Computed properties of MgZn2CoO4 (Cmmm)

MgZn2CoO4 was derived from Mg3NiO4 (Cmmm) by replacing 66.7% of the Mg by Zn in an ordered pattern, then replacing Ni by Co.

How was it computed?
r2SCAN: meta-GGA DFT (our DFT code), gave the structure
HSE06: hybrid DFT (VASP), at the r2SCAN geometry
PBEsol: plane-wave DFT (our DFT code), relaxed for itself

Computing times, on virtual CPUs of a shared Intel Xeon server
Method | k-points | One run
r2SCAN (our DFT code) | 8×8×12 | 2.4 min on 1 CPU
PBEsol (our DFT code) | 8×8×12 | 2.4 min on 1 CPU
HLE17 (VASP) | 8×8×12 | not given
r2SCAN (our DFT code, second run) | 8×8×12 | 2.7 min on 1 CPU
HSE06 (VASP) | 4×4×7 | not given
PBEsol+DMFT (w2dynamics) | 14×8×8 | not given
One run is the wall time to compute the 8-atom cell from scratch, at fixed geometry with those k-points, plus any analysis of its bands, orbitals and charges, which differs between methods. DMFT's k-points and times are for primitive cells, which can have fewer atoms, and one run covers its bands and all the iterations of its loop.

Bulk MgZn2CoO4 was computed with parallel spins. At its relaxed geometry under PBEsol, the lower of two antiparallel starts ends within 15 meV per magnetic atom, so the true order is left open. A review of the runs doubts the band gap from r2SCAN (our DFT code) and r2SCAN (our DFT code, second run), as the run may have ended in a false, metastable or unconverged electronic or spin state.

What does the calculation predict?
Property | r2SCAN | HSE06 | PBEsol
Band gap (eV) | 0.55 | 2.94 | 0.00
Formation energy (eV/atom) | −1.758 | n/a | −1.486
Spin moment per atom (μB) | 0.38 | 0.38 | 0.38
Volume per atom (Å³) | 9.59 | n/a | 9.49

In r2SCAN the valence edge is mainly Co d; the conduction edge is mainly Co d. The hybrid HISS in our DFT code has no result, as its electronic state failed the program's own checks. Dynamical mean-field theory (PBEsol+DMFT in w2dynamics; U = 8.1 eV and J = 0.88 eV on Co d; a static U of 8 eV on O p) describes the paramagnet at 600 K. Such results depend on U and J, and a gap is typically 0.6 eV off. The paramagnet is an insulator, whose gap is set by a wide band with few states. It has a gap of about 3.0 eV and unscreened d moments of up to 2.9 μB.

What is known of its stability?
At 0 K, PBEsol finds no imaginary vibration at the zone centre.

Where are the atoms?
The crystal is orthorhombic (Cmmm). Its primitive cell in JSON:
{"lattice_angstrom": [[2.9745, -4.334, 0.0], [2.9745, 4.334, 0.0], [0.0, 0.0, 2.9771]], "species": ["O", "O", "O", "O", "Mg", "Zn", "Zn", "Co"], "fractional": [[0.2515, 0.2515, 0.5], [0.7485, 0.7485, 0.5], [0.7581, 0.2419, 0.0], [0.2419, 0.7581, 0.0], [0.0, 0.0, 0.0], [0.0, 0.5, 0.5], [0.5, 0.0, 0.5], [0.5, 0.5, 0.0]]}